Relaxed structures: SnSi2

Films of SnSi2 with (101) faces were cut to different thicknesses. Hydrogen caps every broken bond. Indices refer to the conventional cell of the ordered crystal (I41/amd). On the cubic axes of the simpler crystal in which Si and Sn aren't told apart, (101) is of the type {331}. The in-plane lattice was held at the bulk's, and all atoms relaxed.

SnSi2 (I41/amd), relaxed in PBEsol:
{"group": "I4_1/amd", "origin": 2, "cell": {"a": 4.092, "c": 17.483}, "sites": [["Si", "8e", 0, 0.25, 0.214], ["Sn", "4a", 0, 0.25, 0.875]]}

The (101) surface of SnSi2 (I41/amd), 4.0 Å film, hydrogen-capped, relaxed in PBEsol:
12
Lattice="4.0923 0 0 -2.0462 8.9779 0 0 0 19.1843" pbc="T T F"
H 0 3.219 6.475
H 2.046 6.445 7.553
H 2.046 0.01 8.083
Sn 0 3.816 8.094
Si 2.046 5.277 8.503
Si 2.046 0.582 9.475
Si 0 1.808 9.709
Si 2.046 6.091 10.682
H 0 2.38 11.101
Sn 0 7.552 11.09
H 2.046 4.923 11.632
H 0 8.149 12.709

The (101) surface of SnSi2 (I41/amd), 4.0 Å film, hydrogen-capped, relaxed in r2SCAN:
12
Lattice="4.1029 0 0 -2.0514 9.015 0 0 0 19.1843" pbc="T T F"
H 0 3.234 6.483
H 2.051 6.453 7.558
H 2.051 0.026 8.089
Sn 0 3.832 8.095
Si 2.051 5.297 8.502
Si 2.051 0.586 9.472
Si 0 1.814 9.712
Si 2.051 6.118 10.682
H 0 2.374 11.095
Sn 0 7.583 11.089
H 2.051 4.962 11.626
H 0 8.181 12.701

The (101) surface of SnSi2 (I41/amd), 8.0 Å film, hydrogen-capped, relaxed in PBEsol:
18
Lattice="4.0923 0 0 -2.0462 8.9779 0 0 0 23.169" pbc="T T F"
H 0 3.402 6.452
H 2.046 6.511 7.7
H 0 8.938 8.013
Sn 0 3.876 8.113
Si 2.046 5.314 8.618
Si 2.046 0.572 9.391
Si 0 1.806 9.654
Si 2.046 6.1 10.816
Sn 0 7.625 11.13
Sn 0 2.81 12.039
Si 2.046 4.335 12.353
Si 0 8.63 13.515
Si 0 0.886 13.778
Si 2.046 5.121 14.551
Sn 0 6.559 15.056
H 0 1.497 15.156
H 2.046 3.925 15.469
H 0 7.034 16.717

The (101) surface of SnSi2 (I41/amd), 8.0 Å film, hydrogen-capped, relaxed in r2SCAN:
18
Lattice="4.1029 0 0 -2.0514 9.015 0 0 0 23.169" pbc="T T F"
H 0 3.409 6.45
H 2.051 6.515 7.698
H 0 8.998 8.017
Sn 0 3.888 8.103
Si 2.051 5.33 8.608
Si 2.051 0.577 9.388
Si 0 1.815 9.655
Si 2.051 6.12 10.81
Sn 0 7.651 11.121
Sn 0 2.828 12.048
Si 2.051 4.358 12.359
Si 0 8.663 13.514
Si 0 0.886 13.781
Si 2.051 5.149 14.561
Sn 0 6.591 15.066
H 0 1.48 15.152
H 2.051 3.964 15.471
H 0 7.07 16.719

The (101) surface of SnSi2 (I41/amd), 12.0 Å film, hydrogen-capped, relaxed in PBEsol:
24
Lattice="4.0923 0 0 -2.0462 8.9779 0 0 0 27.1537" pbc="T T F"
H 0 3.408 6.436
H 2.046 6.522 7.783
H 2.046 0.044 7.978
Sn 0 3.874 8.099
Si 2.046 5.288 8.652
Si 2.046 0.593 9.383
Si 0 1.828 9.664
Si 2.046 6.067 10.854
Sn 0 7.602 11.07
Sn 0 2.841 12.054
Si 2.046 4.352 12.464
Si 0 8.632 13.428
Si 0 0.871 13.726
Si 2.046 5.151 14.69
Sn 0 6.662 15.099
Sn 0 1.901 16.084
Si 2.046 3.436 16.299
Si 0 7.675 17.49
Si 2.046 8.909 17.77
Si 2.046 4.214 18.502
Sn 0 5.628 19.055
H 0 0.481 19.175
H 2.046 2.981 19.371
H 0 6.095 20.718

The (101) surface of SnSi2 (I41/amd), 12.0 Å film, hydrogen-capped, relaxed in r2SCAN:
24
Lattice="4.1029 0 0 -2.0514 9.015 0 0 0 27.1537" pbc="T T F"
H 0 3.418 6.43
H 2.051 6.524 7.771
H 2.051 0.054 7.979
Sn 0 3.886 8.086
Si 2.051 5.305 8.638
Si 2.051 0.593 9.373
Si 0 1.833 9.655
Si 2.051 6.089 10.844
Sn 0 7.629 11.063
Sn 0 2.854 12.053
Si 2.051 4.371 12.46
Si 0 8.666 13.426
Si 0 0.876 13.727
Si 2.051 5.171 14.694
Sn 0 6.689 15.101
Sn 0 1.913 16.091
Si 2.051 3.453 16.31
Si 0 7.709 17.498
Si 2.051 8.949 17.781
Si 2.051 4.237 18.516
Sn 0 5.656 19.067
H 0 0.473 19.175
H 2.051 3.018 19.382
H 0 6.124 20.723
